Relaxed structures: Ge3N4

In Ge3N4, a fraction x of the Ge atoms was replaced by Si. Every composition used one cell of 14 atoms with 6 of these sites, and the atoms and the lattice relaxed.

Ge3N4 (I-43d), relaxed in PBEsol:
{"group": "I-43d", "cell": {"a": 6.812}, "sites": [["Ge", "12b", 0, 0.25, 0.875], ["N", "16c", 0.0256, 0.0256, 0.0256]]}
